Relaxed structures: TiVO4

A uniaxial stress strained TiVO4 along [110]. Positive strain is tensile. The atoms and the rest of the lattice relaxed, so that the only stress is the imposed one.

TiVO4 (P-421m), -1% uniaxial strain along [110], spin-polarized, relaxed in PBEsol:
{"group": "Cmm2", "cell": {"a": 6.382, "b": 6.445, "c": 5.786}, "sites": [["O", "4d", 0.1961, 0.5, 0.8687], ["O", "4d", 0.1997, 0.5, 0.3808], ["O", "4e", 0, 0.1962, 0.1297], ["O", "4e", 0, 0.1999, 0.6161], ["Ti", "2a", 0, 0, 0.8828], ["Ti", "2b", 0, 0.5, 0.1223], ["V", "2a", 0, 0, 0.3855], ["V", "2b", 0, 0.5, 0.6188]]}

TiVO4 (P-421m), +1% uniaxial strain along [110], spin-polarized, relaxed in PBEsol:
{"group": "Cmm2", "cell": {"a": 6.444, "b": 6.511, "c": 5.75}, "sites": [["O", "4d", 0.1962, 0, 0.8683], ["O", "4d", 0.1996, 0, 0.3791], ["O", "4e", 0, 0.2999, 0.614], ["O", "4e", 0, 0.3041, 0.1282], ["Ti", "2a", 0, 0, 0.1248], ["Ti", "2b", 0, 0.5, 0.8864], ["V", "2a", 0, 0, 0.6212], ["V", "2b", 0, 0.5, 0.3886]]}

TiVO4 (P-421m), +2% uniaxial strain along [110], spin-polarized, relaxed in PBEsol:
{"group": "Cmm2", "cell": {"a": 6.441, "b": 6.576, "c": 5.743}, "sites": [["O", "4d", 0.1963, 0, 0.8672], ["O", "4d", 0.1998, 0, 0.3768], ["O", "4e", 0, 0.2998, 0.6119], ["O", "4e", 0, 0.3041, 0.1275], ["Ti", "2a", 0, 0, 0.126], ["Ti", "2b", 0, 0.5, 0.8918], ["V", "2a", 0, 0, 0.6223], ["V", "2b", 0, 0.5, 0.3931]]}

TiVO4 (P-421m), +2% uniaxial strain along [110], other dimensions held, spin-polarized, relaxed in PBEsol:
{"group": "Cmm2", "cell": {"a": 6.447, "b": 6.576, "c": 5.764}, "sites": [["O", "4d", 0.1963, 0, 0.867], ["O", "4d", 0.1997, 0, 0.3761], ["O", "4e", 0, 0.2998, 0.6112], ["O", "4e", 0, 0.3042, 0.1271], ["Ti", "2a", 0, 0, 0.1266], ["Ti", "2b", 0, 0.5, 0.8934], ["V", "2a", 0, 0, 0.6227], ["V", "2b", 0, 0.5, 0.3945]]}
